Relaxed structures: SiGeO4

A uniaxial stress strained SiGeO4 along [001]. Positive strain is tensile. The atoms and the rest of the lattice relaxed, so that the only stress is the imposed one.

SiGeO4 (I41md), -2% uniaxial strain along [001], relaxed in PBEsol:
{"group": "I4_1md", "cell": {"a": 6.141, "c": 5.456}, "sites": [["Ge", "4a", 0, 0, 0.7501], ["O", "8b", 0, 0.1914, 0.012], ["O", "8b", 0, 0.1942, 0.4883], ["Si", "4a", 0, 0, 0.2494]]}

SiGeO4 (I41md), -1% uniaxial strain along [001], relaxed in PBEsol:
{"group": "I4_1md", "cell": {"a": 6.12, "c": 5.512}, "sites": [["Ge", "4a", 0, 0, 0.75], ["O", "8b", 0, 0.1915, 0.012], ["O", "8b", 0, 0.1945, 0.4883], ["Si", "4a", 0, 0, 0.2494]]}

SiGeO4 (I41md), +1% uniaxial strain along [001], relaxed in PBEsol:
{"group": "I4_1md", "cell": {"a": 6.078, "c": 5.623}, "sites": [["Ge", "4a", 0, 0, 0.75], ["O", "8b", 0, 0.1918, 0.0119], ["O", "8b", 0, 0.195, 0.4884], ["Si", "4a", 0, 0, 0.2493]]}

SiGeO4 (I41md), +2% uniaxial strain along [001], relaxed in PBEsol:
{"group": "I4_1md", "cell": {"a": 6.059, "c": 5.679}, "sites": [["Ge", "4a", 0, 0, 0.75], ["O", "8b", 0, 0.1919, 0.0119], ["O", "8b", 0, 0.1954, 0.4885], ["Si", "4a", 0, 0, 0.2493]]}

SiGeO4 (I41md), +2% uniaxial strain along [001], other dimensions held, relaxed in PBEsol:
{"group": "I4_1md", "cell": {"a": 6.099, "c": 5.679}, "sites": [["Ge", "4a", 0, 0, 0.7501], ["O", "8b", 0, 0.1915, 0.012], ["O", "8b", 0, 0.1947, 0.4884], ["Si", "4a", 0, 0, 0.2492]]}
